Monoclinic Zn3Al2SnO8 from first principles

Zn3Al2SnO8 was modelled from Cd3Al2SnO8 (Cm; itself made from InGaZnO4 by substitution) by replacing Cd by Zn.

Method
Structure relaxed by r2SCAN in our DFT code. Also run on that structure: the hybrid HSE03 (our DFT code). Relaxed separately: PBEsol (our DFT code).

Computing times, on virtual CPUs of a shared Intel Xeon (Granite Rapids) server
Method | k-points | One run
r2SCAN (our DFT code) | 8×5×8 | 2.5 min on 2 CPUs
r2SCAN (VASP) | 8×5×8 | not given
PBEsol (our DFT code) | 8×5×8 | 4.3 min on 1 CPU
r2SCAN+D3(BJ) (our DFT code) | 8×5×8 | 2.1 min on 1 CPU
HSE03 (our DFT code) | 5×3×5 | 5 min on 2 CPUs
One run is the wall time to compute the 14-atom cell from scratch, at fixed geometry with those k-points, plus any analysis of its bands, orbitals and charges, which differs between methods.

Properties
Band gap (eV): r2SCAN gives 2.35, HSE03 gives 3.35, PBEsol gives 1.69
Formation energy (eV/atom): r2SCAN gives −2.248, PBEsol gives −2.072
Volume per atom (Å³): r2SCAN gives 10.69, PBEsol gives 10.72
Harmonic-mean electron mass (m_e): r2SCAN gives 0.302, PBEsol gives 0.270

In r2SCAN the gap is nearly direct; the valence edge is mainly O p and Zn d.

Stability
At 0 K, the machine-learned potential MACE-MPA-0 finds no imaginary vibration in a supercell of 28 atoms.

Structure
The crystal is monoclinic (Cm). Its primitive cell in extended XYZ format, in Å:
14
Lattice="0 3.1882 0 0.617 0 -5.4703 -8.5782 -1.5941 -0.0224" pbc="T T T"
O -0.38 1.594 -4.61
O -6.999 1.594 -3.467
O -4.958 1.594 -5.155
O -3.228 1.594 -3.132
O -0.742 0 -1.999
O -7.34 0 -0.872
O -5.211 0 -2.433
O -3.568 0 -0.372
Al -5.09 1.594 -3.335
Al -5.471 0 -0.6
Zn -2.311 1.594 -4.877
Zn -7.834 1.594 -5.481
Zn -2.709 0 -2.126
Sn -8.157 0 -2.748

Al has 5 O at 1.82 to 1.92 Å; Sn has 6 O at 2.05 to 2.10 Å.